Relaxed structures: Ca2PI

The amount of Se in Ca2PI was varied, by putting it in place of one I atom in cells of 28 and 16 atoms. In each cell the atoms and the lattice relaxed.

Se substituting for I in Ca2PI (R-3m), 14.3% Se, spin-polarized, relaxed in r2SCAN (VASP):
{"group": "R-3", "cell": {"a": 11.309, "c": 22.009}, "sites": [["Ca", "6c", 0, 0, 0.2322], ["Ca", "18f", 0.043, 0.2225, 0.9036], ["Ca", "18f", 0.0492, 0.2398, 0.4361], ["I", "18f", 0.0465, 0.2359, 0.6664], ["P", "3b", 0, 0, 0.5], ["P", "18f", 0.0425, 0.2381, 0.1683], ["Se", "3a", 0, 0, 0]]}

Se substituting for I in Ca2PI (R-3m), 14.3% Se, spin-polarized, relaxed in PBE (VASP):
{"group": "R-3", "cell": {"a": 11.317, "c": 22.127}, "sites": [["Ca", "6c", 0, 0, 0.2319], ["Ca", "18f", 0.0431, 0.2225, 0.9032], ["Ca", "18f", 0.0493, 0.2403, 0.4365], ["I", "18f", 0.0464, 0.2359, 0.6663], ["P", "3b", 0, 0, 0.5], ["P", "18f", 0.0425, 0.2379, 0.1683], ["Se", "3a", 0, 0, 0]]}

Se substituting for I in Ca2PI (R-3m), 25% Se, spin-polarized, relaxed in r2SCAN (VASP):
{"group": "R-3m", "cell": {"a": 8.508, "c": 21.861}, "sites": [["Ca", "6c", 0, 0, 0.2314], ["Ca", "18h", 0.019, 0.5095, 0.7622], ["I", "9e", 0, 0.5, 0], ["P", "3b", 0, 0, 0.5], ["P", "9d", 0, 0.5, 0.5], ["Se", "3a", 0, 0, 0]]}

Se substituting for I in Ca2PI (R-3m), 25% Se, spin-polarized, relaxed in PBE (VASP):
16
Lattice="-4.2541 -7.3697 0.0003 -8.5081 0 0 0 4.9134 -7.3248" pbc="T T T"
Ca -10.75 -3.618 -5.215
Ca -6.267 -3.618 -5.215
Ca -4.254 -0.132 -5.215
Ca -8.508 0 -5.08
P -6.381 -1.228 -3.662
P -2.127 -1.228 -3.662
P -4.254 2.457 -3.662
P 0 2.457 -3.662
Ca -4.254 -2.457 -2.244
Ca -8.508 -2.325 -2.11
Ca -6.495 1.162 -2.109
Ca -2.013 1.162 -2.109
I -6.381 -3.685 0
I -2.127 -3.685 0
I -4.254 0 0
Se 0 0 0
